Ta2S5 (Pmm2)

This crystal was derived from Ta2O5 (Pmm2) by replacing O by S.

We optimised the atoms and lattice with plane-wave PBEsol in VASP, keeping the symmetry. For comparison we relaxed it with the machine-learned potential SevenNet-0.

Computing times, on virtual CPUs of a shared server
Method | k-points | One run
PBEsol (VASP) | 7×4×4 | 2.7 min on 4 CPUs
SevenNet-0 | n/a | under 1 s on 1 CPU
One run is the wall time to compute the 14-atom cell from scratch, at fixed geometry with those k-points, plus any analysis of its bands, orbitals and charges, which differs between methods.

A machine-learned potential finds that this structure, once disturbed, distorts and gains at least 30 meV per atom. The density of states is a broadened average over interpolated bands, and can be 20% or more from the value at the Fermi level itself. The formation energy's elemental references include the S8 molecule.

The crystal is orthorhombic, Pmm2 (No. 25), with a = 4.654 Å, b = 8.843 Å, c = 7.497 Å. Its sites are S 2h (1/2, 0.297, 0.041), 1d (1/2, 1/2, 0.540), 1c (1/2, 0, 0.436), 2g (0, 0.280, 0.340), 1b (0, 1/2, 0.847), 2g (0, 0.160, 0.713), 1a (0, 0, 0.111); Ta 2g (0, 0.254, 0.992), 1b (0, 1/2, 0.526), 1a (0, 0, 0.442).

Method | Formation energy (eV/atom) | Volume per atom (Å³) | Density of states within 0.4 eV of E_F (states/eV per atom)
PBEsol | −0.637 | 22.04 | 0.32
SevenNet-0 | −0.695 | 22.60 | n/a

It has no band gap in PBEsol, and the states at the Fermi level are mainly S p and Ta d.

At 0 K, SevenNet-0 finds it unstable, with imaginary vibration at the zone centre (down to 80i cm⁻¹).